Computed properties of Y2CoNi (P4/mmm)

Y2CoNi was derived from Y2RuNi (P4/mmm) by replacing Ru by Co.

Our DFT code relaxed the cell in r2SCAN, with our DFT code's soft PAW datasets, plane waves to 500 eV, Gaussian smearing of 0.1 eV. A copy was also relaxed with the hybrid HSE06 (our DFT code), PBEsol (Quantum ESPRESSO) and the machine-learned potential MACE-MPA-0.

Computing times, on virtual CPUs of a shared AMD EPYC server
Method | k-points | One run
r2SCAN (our DFT code) | 11×11×5 | 83 s on 1 CPU
r2SCAN (VASP) | 11×11×5 | not given
PBEsol (Quantum ESPRESSO) | 11×11×5 | not given
LAK (VASP) | 11×11×5 | not given
HSE06 (our DFT code) | 9×9×4 | 75 s on 4 CPUs
MACE-MPA-0 | n/a | under 1 s on 1 CPU
PBEsol+DMFT (w2dynamics) | 16×16×8 | not given
One run is the wall time to compute the 4-atom cell from scratch, at fixed geometry with those k-points, plus any analysis of its bands, orbitals and charges, which differs between methods. DMFT's k-points and times are for primitive cells, which can have fewer atoms, and one run covers its bands and all the iterations of its loop.

r2SCAN tends to overstate a metal's moments. The Fermi velocity is from interpolated bands, which at times puts it 10 to 20% too low. HSE06 tends to make a metal's bands too wide and its moments too large, so a GGA is often nearer to measurement. The density of states is a broadened average over interpolated bands, and can be 20% or more from the value at the Fermi level itself. The spins were started parallel, and another order may lie lower.

Property | Method and value
Formation energy (eV/atom) | r2SCAN gives −0.243, HSE06 gives −0.399, PBEsol gives −0.217, MACE-MPA-0 gives −0.250
Spin moment per atom (μB) | r2SCAN gives 0.19, HSE06 gives 0.25, PBEsol gives 0.11
Volume per atom (Å³) | r2SCAN gives 19.32, HSE06 gives 20.28, PBEsol gives 18.17, MACE-MPA-0 gives 19.25
Bulk modulus (GPa) | MACE-MPA-0 gives 85
Density of states at E_F (states/eV per atom) | r2SCAN gives 0.50, HSE06 gives 0.46, PBEsol gives 0.63
Mean Fermi velocity (10⁵ m/s) | r2SCAN gives 5.4, PBEsol gives 4.4

It has no band gap in r2SCAN. It has none in HSE06 either. Dynamical mean-field theory (PBEsol+DMFT in w2dynamics; U = 7.3 eV and J = 0.88 eV on Co d; U = 8.5 eV and J = 0.93 eV on Ni d) describes the paramagnet at 600 K. Such results depend on U and J. The paramagnet is a Fermi liquid. It has a mass enhancement of 1.9 and no large unscreened d moment.

At 0 K, MACE-MPA-0 finds no imaginary vibration in a supercell of 16 atoms.

The crystal is tetragonal, P4/mmm (No. 123), with a = 3.389 Å, c = 6.728 Å. Its sites are Ni 1c (1/2, 1/2, 0); Y 2g (0, 0, 0.250); Co 1d (1/2, 1/2, 1/2).